Trigonal Ca2PtB from first principles

This crystal was modelled from Ca2IrB (R3m) by replacing Ir by Pt.

We optimised the atoms and lattice with plane-wave r2SCAN in our DFT code, keeping the symmetry. For comparison we relaxed it with PBEsol (our DFT code).

Computing times, on virtual CPUs of a shared AMD EPYC server
Method | k-points | One run
r2SCAN (our DFT code) | 11×11×11 | 60 s on 1 CPU
PBEsol (our DFT code) | 11×11×11 | 48 s on 1 CPU
mBEEF (VASP) | 11×11×11 | not given
rSCAN (GPAW) | 11×11×11 | not given
HSE06 (our DFT code) | 9×9×9 | 78 s on 6 CPUs
HISS+SOC (our DFT code) | 9×9×9 | 3.9 min on 16 CPUs
RPA@r2SCAN (VASP) | n/a | not given
One run is the wall time to compute the 4-atom cell from scratch, at fixed geometry with those k-points, plus any analysis of its bands, orbitals and charges, which differs between methods. The RPA's time for a cell covers about twenty starts of its program, on the primitive cell and several k-meshes, which count as one run.

The plasma energy is the unscreened one, from the bands' slopes on the Fermi surface, which was sampled on a fine grid of its own, and not on the k-mesh. It is not the plasmon's energy, which is shifted by transitions between bands. Among metals that have been measured, Drude fits to optical data mostly come within 10% of such values for simple and noble metals. They are up to about 40% lower for transition metals and their compounds, and lower still for strongly correlated ones. The mean over directions is a root mean square, and can be far from the value in any one direction: here the values in the basal plane and along c differ by a factor of up to 2.1. Spin-orbit coupling can matter with Pt: in tests on metals with 5d elements, it lowered the plasma energy by 5% typically and 17% at most. The product ρλ of resistivity and mean free path follows from the Fermi surface alone, which was sampled on a fine grid of its own, and not on the k-mesh. It assumes one mean free path λ for all electrons, and gives neither ρ nor λ by itself. The smaller it is, the less resistivity a thin film's or wire's surfaces add. As a guide to real films it is rough: among metals that have been measured, fits to resistivity against thickness match it for some, and are larger for most, at times tenfold. The mean over directions is a harmonic one, and can be far from the value in any one direction: here the values in the basal plane and along c differ by a factor of up to 3.5. Spin-orbit coupling can matter with Pt: in tests on W and Pt, it raised ρλ by 10 to 25%.

Trigonal, R3m (No. 160, hexagonal axes), with a = 3.765 Å, c = 22.980 Å
B 3a (0, 0, 0.2426)
Ca 3a (0, 0, 0.9986), 3a (0, 0, 0.8201)
Pt 3a (0, 0, 0.5761)

At 0 K, PBEsol finds an imaginary vibration in a supercell of 256 atoms, which may only come from too few k-points. The RPA's numerical error is about 5 meV per atom in a crystal with a clear gap and 15 in one without, or at times three times that, so it doesn't resolve smaller differences. In RPA@r2SCAN (VASP), at the r2SCAN geometry, this crystal's formation energy from the elements is −0.385 eV/atom.

Formation energy (eV/atom): r2SCAN gives −0.487, PBEsol gives −0.423
Volume per atom (Å³): r2SCAN gives 23.51, PBEsol gives 22.94
Drude plasma energy (mean over directions), in eV: r2SCAN gives 5.11, PBEsol gives 4.98
Resistivity times mean free path, ρλ (mean over directions), in 10⁻¹⁶ Ω m²: r2SCAN gives 12.2, PBEsol gives 11.7

It has no band gap in r2SCAN. It has none in HSE06 or HISS+SOC either.